Relaxed structures: TiO2

Films of TiO2 with (010) faces were cut to different thicknesses. Each has the bulk's composition, and bare surfaces. The in-plane lattice was held at the bulk's, and all atoms relaxed.

The (010) surface of TiO2 (Pnma), 9.4 Å film, relaxed in PBE (Quantum ESPRESSO):
30
Lattice="9.0567 0 0 0 5.9762 0 0 0 20.5427" pbc="T T F"
O 6.819 1.417 6.203
O 6.766 4.405 6.203
O 3.979 0.01 6.467
O 0.55 2.999 6.467
Ti 7.79 2.932 6.615
Ti 5.795 5.92 6.615
O 2.241 1.48 8.286
Ti 1.198 2.977 8.271
O 2.287 4.469 8.286
Ti 3.331 5.965 8.271
O 8.141 2.889 8.404
O 5.444 5.877 8.404
O 3.839 0.074 10.271
Ti 5.795 0.174 10.271
O 6.477 1.828 10.271
O 0.69 3.063 10.271
Ti 7.79 3.162 10.271
O 7.108 4.816 10.271
O 8.141 2.889 12.139
O 5.444 5.877 12.139
O 2.241 1.48 12.257
Ti 1.198 2.977 12.272
O 2.287 4.469 12.257
Ti 3.331 5.965 12.272
Ti 7.79 2.932 13.928
Ti 5.795 5.92 13.928
O 3.979 0.01 14.075
O 0.55 2.999 14.075
O 6.819 1.417 14.34
O 6.766 4.405 14.34
